Crystal record: Ti8MoWNi6 (I4/mmm)

This crystal was modelled from Ti4MoRu3 (P4/mmm) by replacing Ru by Rh, then replacing 50% of the Mo by W in an ordered pattern, then replacing Rh by Ni.

The geometry is from r2SCAN (VASP, 450 eV cutoff) under symmetry constraints. Values from PBEsol (VASP) and the machine-learned potential MACE-MPA-0 follow a separate relaxation.

Computing times, on virtual CPUs of a shared Intel Xeon server
Method | k-points | One run
r2SCAN (VASP) | 7×7×7 | 3.8 min on 16 CPUs
PBEsol (VASP) | 7×7×7 | 2.3 min on 12 CPUs
MACE-MPA-0 | n/a | under 1 s on 1 CPU
One run is the wall time to compute the 16-atom cell from scratch, at fixed geometry with those k-points, plus any analysis of its bands, orbitals and charges, which differs between methods.

A machine-learned potential finds that this structure, once disturbed, distorts and gains at least 9 meV per atom. The properties listed below are for a state with no moment on Ni. The density of states is a broadened average over interpolated bands, and can be 20% or more from the value at the Fermi level itself.

Method | Formation energy (eV/atom) | Volume per atom (Å³) | Density of states within 0.4 eV of E_F (states/eV per atom)
r2SCAN | −0.270 | 14.01 | 1.15
PBEsol | −0.296 | 13.68 | 1.18
MACE-MPA-0 | −0.297 | 14.19 | n/a

It has no band gap in r2SCAN, and the states at the Fermi level are mainly Ti d and Ni d.

At 0 K, MACE-MPA-0 finds it unstable, with imaginary vibration at the zone centre (down to 98i cm⁻¹).

Tetragonal, I4/mmm (No. 139), with a = 4.402 Å, c = 23.149 Å
Ti 8g (0, 1/2, 0.0657), 8g (0, 1/2, 0.1898)
W 2a (0, 0, 0)
Mo 2b (0, 0, 1/2)
Ni 4e (0, 0, 0.2498), 4e (0, 0, 0.1320), 4e (0, 0, 0.3676)